Computed properties of In3Ag5 (Pm)

This crystal was derived from Au3Ag5 (Pm; itself made from Ag by substitution) by replacing Au by In.

Method
PBEsol: plane-wave DFT (VASP), gave the structure
SevenNet-0: machine-learned potential, relaxed for itself

Computing times, on virtual CPUs of a shared server
Method | k-points | One run
PBEsol (VASP) | 6×14×6 | 3.8 min on 4 CPUs
SevenNet-0 | n/a | under 1 s on 1 CPU
One run is the wall time to compute the 8-atom cell from scratch, at fixed geometry with those k-points, plus any analysis of its bands, orbitals and charges, which differs between methods.

The density of states is a broadened average over interpolated bands, and can be 20% or more from the value at the Fermi level itself.

Structure
The crystal is monoclinic (Pm). Its primitive cell in extended XYZ format, in Å:
8
Lattice="0.106 0 7.0164 0 -3.0567 0 7.0563 0 0.4847" pbc="T T T"
Ag 5.019 -1.528 3.508
Ag 0.228 0 2.099
Ag 3.433 0 1.649
Ag 5.639 -1.528 0.688
Ag 3.854 0 5.817
In 6.645 0 5.409
In 2.181 -1.528 3.813
In 1.651 -1.528 7.02

Properties
Method | Formation energy (eV/atom) | Volume per atom (Å³) | Bulk modulus (GPa) | Density of states at E_F (states/eV per atom)
PBEsol | −0.022 | 18.90 | n/a | 0.27
SevenNet-0 | −0.032 | 20.37 | 66 | n/a

It has no band gap in PBEsol, and the states at the Fermi level are mainly Ag d, In p and Ag p.

Stability
At 0 K, SevenNet-0 finds no imaginary vibration in a supercell of 32 atoms.